Crystal record: Hf2Fe2Cu (C2/c)

This crystal was modelled from Zr2Co2Cu (C2/c) by replacing Co by Fe, then replacing Zr by Hf.

Method
Our DFT code relaxed the cell in r2SCAN, with our DFT code's soft PAW datasets, plane waves to 500 eV, Gaussian smearing of 0.1 eV. That geometry also served for the hybrid HSE06 (our DFT code). A copy was also relaxed with PBEsol (our DFT code) and the machine-learned potential PET-OMat-S.

Computing times, on virtual CPUs of a shared AMD EPYC server
Method | k-points | One run
r2SCAN (our DFT code) | 8×8×5 | 88 s on 2 CPUs
r2SCAN (VASP) | 8×8×5 | not given
PBEsol (our DFT code) | 8×8×5 | 56 s on 2 CPUs
OFR2 (VASP) | 8×8×5 | not given
r2SCAN+rVV10 (our DFT code) | 8×8×5 | 57 s on 2 CPUs
HSE06 (our DFT code) | 8×8×5 | 70 s on 12 CPUs
PET-OMat-S | n/a | 1 s on 1 CPU
One run is the wall time to compute the 10-atom cell from scratch, at fixed geometry with those k-points, plus any analysis of its bands, orbitals and charges, which differs between methods.

The properties listed below are for a state with no moment on Fe. HSE06 tends to make a metal's bands too wide and its moments too large, so a GGA is often nearer to measurement. The density of states is a broadened average over interpolated bands, and can be 20% or more from the value at the Fermi level itself.

Structure
The crystal is monoclinic (C2/c). Its primitive cell in fractional coordinates:
a, b, c = 5.035, 5.035, 7.273 Å; α, β, γ = 104.35°, 104.35°, 58.17°
Fe 0.796 0.494 0
Fe 0.204 0.506 0
Fe 0.506 0.204 0.5
Fe 0.494 0.796 0.5
Cu 0.3254 0.6746 0.75
Cu 0.6746 0.3254 0.25
Hf 0.9897 0.3025 0.6458
Hf 0.0103 0.6975 0.3542
Hf 0.6975 0.0103 0.8542
Hf 0.3025 0.9897 0.1458

Properties
Property | Method and value
Formation energy (eV/atom) | r2SCAN gives 0.109, PBEsol gives −0.150, PET-OMat-S gives −0.144
Volume per atom (Å³) | r2SCAN gives 15.02, PBEsol gives 14.73, PET-OMat-S gives 15.33
Bulk modulus (GPa) | PET-OMat-S gives 149
Density of states within 0.4 eV of E_F (states/eV per atom) | r2SCAN gives 0.94, HSE06 gives 0.48, PBEsol gives 1.06

It has no band gap in r2SCAN. It has none in HSE06 either.

Stability
At 0 K, PET-OMat-S finds no imaginary vibration in a supercell of 80 atoms. In r2SCAN it is unstable against its elements.